Magnetic moments of K2V6O13 (C2/m)

The starting structure is that of Rb2Ti6O13 (C2/m), with Ti replaced by V, and Rb replaced by K.

Method
VASP relaxed the atoms and the lattice in PBE+U, with PBE PAW potentials (O, K_sv, V_pv), a 520 eV cutoff, Gaussian smearing of 0.05 eV, U = 3.25 eV on V d and 6×6×3 k-points along the computed cell's own vectors. r2SCAN was run once at that geometry, with no U, from the same starting spins. The spins are collinear and spin–orbit coupling is left out, so no moment has an orbital part. An atom's moment is the part within a sphere round it, so the atoms' moments needn't add up to the cell's. In a test, such moments on V to Ni lay typically 0.2 to 0.4 μB from measured ordered moments. In a test, a search of spin orders like the one below ended with antiparallel spins for three in four known antiferromagnets, and with parallel ones for seven in eight ferromagnets.

Computing times, on virtual CPUs of a shared Intel Xeon server
Method | k-points | Work | Runs | Total CPU time
PBE+U (VASP) | 6×6×3 | 1 cell of 21 atoms, relaxed | 5 | 5.1 h
r2SCAN (VASP) | 6×6×3 | 1 cell of 21 atoms, fixed geometry | 1 | 2 h
A total includes any relaxation, mostly from another method's geometry, and further runs for band edges, spin states, other properties or references, whose cells and meshes can differ.

The PBE+U formation energy is against the pure elements, each relaxed by the same method but with no U on V. It includes the fitted corrections of Wang et al. (2021) that the Materials Project uses: −0.687 eV for each O and −1.700 eV for each V. In a test on known compounds, such values lay typically 0.05 eV per atom from measured enthalpies, and over 0.18 in one case of ten. It doesn't show whether the crystal is stable against other compounds.

Structure
The crystal is monoclinic (C2/m). Its 21-atom cell in fractional coordinates:
a, b, c = 3.873, 8.022, 9.068 Å; α, β, γ = 99.36°, 90°, 103.97°
O 0 0 0
O 0.7647 0.5293 0.7573
O 0.2353 0.4707 0.2427
O 0.9241 0.8483 0.7118
O 0.0759 0.1517 0.2882
O 0.7035 0.4071 0.4255
O 0.2965 0.5929 0.5745
O 0.8668 0.7337 0.3897
O 0.1332 0.2663 0.6103
O 0.6399 0.2798 0.1064
O 0.3601 0.7202 0.8936
O 0.8289 0.6578 0.0863
O 0.1711 0.3422 0.9137
K 0.549 0.0981 0.7531
K 0.451 0.9019 0.2469
V 0.8882 0.7763 0.8961
V 0.1118 0.2237 0.1039
V 0.8258 0.6517 0.5567
V 0.1742 0.3483 0.4433
V 0.7611 0.5223 0.2171
V 0.2389 0.4777 0.7829

Spin moments in μB, in the same order of atoms:
PBE+U: −0.25 −0.01 −0.01 −0.08 −0.08 −0.02 −0.02 −0.08 −0.08 −0.05 −0.05 −0.11 −0.11 0.00 0.00 1.22 1.22 1.05 1.05 1.09 1.09
r2SCAN: −0.20 0.01 0.01 −0.10 −0.10 0.00 0.00 −0.09 −0.09 −0.04 −0.04 −0.13 −0.13 0.00 0.00 1.22 1.22 1.00 1.00 1.08 1.08

Results
Net spin moment of the 21-atom cell: PBE+U gives 6.00 μB, r2SCAN gives 6.00 μB
Formation energy: PBE+U gives −2.458 eV/atom
Volume: PBE+U gives 12.84 Å³ per atom

In PBE+U the state given has parallel spins, and a gap at the computed k-points. Its spins started with sizes of 3 μB on V. The crystal was first relaxed from a start with parallel spins, and two other patterns of signs were then tried at that geometry. The first state is the one given. The nearest other had antiparallel spins that cancel, and lay 8 meV per atom of V above it. So small a difference leaves the true order open. The relaxation kept the symmetry of the atoms and their starting spins. Any distortions of under 0.02 Å were then averaged out.